Relaxed structures: GaBNAs

Hydrostatic pressure was applied to GaBNAs. The atoms and the lattice relaxed at each pressure.

GaBNAs (P3m1), unstable to distortion according to a learned potential, relaxed in LDA (CP2K):
{"group": "P3m1", "cell": {"a": 2.622, "c": 9.219}, "sites": [["As", "1a", 0, 0, 0.4999], ["B", "1b", "1/3", "2/3", 0.1189], ["Ga", "1c", "2/3", "1/3", 0.7626], ["N", "1a", 0, 0, 0.1187]]}

GaBNAs (P3m1), at 0.5 GPa, relaxed in rev-vdW-DF2 (VASP):
{"group": "P3m1", "cell": {"a": 2.652, "c": 9.222}, "sites": [["As", "1a", 0, 0, 0.4967], ["B", "1b", "1/3", "2/3", 0.1197], ["Ga", "1c", "2/3", "1/3", 0.7641], ["N", "1a", 0, 0, 0.1195]]}

GaBNAs (P3m1), at 0.5 GPa, relaxed in LDA (CP2K):
{"group": "P3m1", "cell": {"a": 2.619, "c": 9.105}, "sites": [["As", "1a", 0, 0, 0.4984], ["B", "1b", "1/3", "2/3", 0.1187], ["Ga", "1c", "2/3", "1/3", 0.7644], ["N", "1a", 0, 0, 0.1186]]}

GaBNAs (P3m1), at 1 GPa, relaxed in rev-vdW-DF2 (VASP):
{"group": "P3m1", "cell": {"a": 2.649, "c": 9.133}, "sites": [["As", "1a", 0, 0, 0.4957], ["B", "1b", "1/3", "2/3", 0.1195], ["Ga", "1c", "2/3", "1/3", 0.7654], ["N", "1a", 0, 0, 0.1193]]}

GaBNAs (P3m1), at 1 GPa, relaxed in LDA (CP2K):
{"group": "P3m1", "cell": {"a": 2.617, "c": 9.01}, "sites": [["As", "1a", 0, 0, 0.4973], ["B", "1b", "1/3", "2/3", 0.1185], ["Ga", "1c", "2/3", "1/3", 0.7658], ["N", "1a", 0, 0, 0.1184]]}

GaBNAs (P3m1), at 1.5 GPa, relaxed in rev-vdW-DF2 (VASP):
{"group": "P3m1", "cell": {"a": 2.647, "c": 9.054}, "sites": [["As", "1a", 0, 0, 0.4948], ["B", "1b", "1/3", "2/3", 0.1194], ["Ga", "1c", "2/3", "1/3", 0.7666], ["N", "1a", 0, 0, 0.1192]]}

GaBNAs (P3m1), at 1.5 GPa, relaxed in LDA (CP2K):
{"group": "P3m1", "cell": {"a": 2.615, "c": 8.933}, "sites": [["As", "1a", 0, 0, 0.4961], ["B", "1b", "1/3", "2/3", 0.1186], ["Ga", "1c", "2/3", "1/3", 0.7667], ["N", "1a", 0, 0, 0.1186]]}
